V3Mn4Si (Pmmm)

The starting structure is a calculated one from the Alexandria database (agm005983046).

Structure relaxed by r2SCAN in the program VASP. Also run on that structure: LDA (VASP). Relaxed separately: PBEsol (Quantum ESPRESSO) and the machine-learned potential MACE-MPA-0.

Computing times, on virtual CPUs of a shared Intel Xeon server
Method | k-points | One run
r2SCAN (VASP) | 14×10×5 | not given
r2SCAN (GPAW) | 14×10×5 | 13 min on 8 CPUs
PBEsol (Quantum ESPRESSO) | 14×10×5 | not given
LDA (VASP) | 14×10×5 | not given
MACE-MPA-0 | n/a | under 1 s on 1 CPU
PBEsol+DMFT (w2dynamics) | 12×8×4 | not given
One run is the wall time to compute the 8-atom cell from scratch, at fixed geometry with those k-points, plus any analysis of its bands, orbitals and charges, which differs between methods. DMFT's k-points and times are for primitive cells, which can have fewer atoms, and one run covers its bands and all the iterations of its loop.

r2SCAN tends to overstate a metal's moments. The formation energy's elemental references include antiferromagnetic fcc Mn. The density of states is a broadened average over interpolated bands, and can be 20% or more from the value at the Fermi level itself. The spins were started parallel, and another order may lie lower.

Formation energy (eV/atom): PBEsol gives −0.430, MACE-MPA-0 gives −0.395
Spin moment per atom (μB): PBEsol gives 0.09, LDA gives 0.12
Volume per atom (Å³): PBEsol gives 11.21, MACE-MPA-0 gives 11.74
Bulk modulus (GPa): MACE-MPA-0 gives 228
Density of states at E_F (states/eV per atom): PBEsol gives 0.69, LDA gives 0.73

Dynamical mean-field theory (PBEsol+DMFT in w2dynamics; U = 6 eV and J = 0.76 eV on Mn d; U = 4.9 eV and J = 0.64 eV on V d) describes the paramagnet at 600 K. Such results depend on U and J. The paramagnet is a Fermi liquid. It has a mass enhancement of 1.6 and no large unscreened d moment.

At 0 K, MACE-MPA-0 finds no imaginary vibration in a supercell of 64 atoms.

data_V3Mn4Si
_symmetry_space_group_name_H-M 'Pmmm'
_symmetry_Int_Tables_number 47
_cell_length_a 3.091
_cell_length_b 4.145
_cell_length_c 8.328
_cell_angle_alpha 90
_cell_angle_beta 90
_cell_angle_gamma 90
loop_
_atom_site_label
_atom_site_fract_x
_atom_site_fract_y
_atom_site_fract_z
Si1 0 0 0.5
V1 0 0 0
V2 0 0.5 0.26
Mn1 0.5 0.5 0
Mn2 0.5 0.5 0.5
Mn3 0.5 0 0.252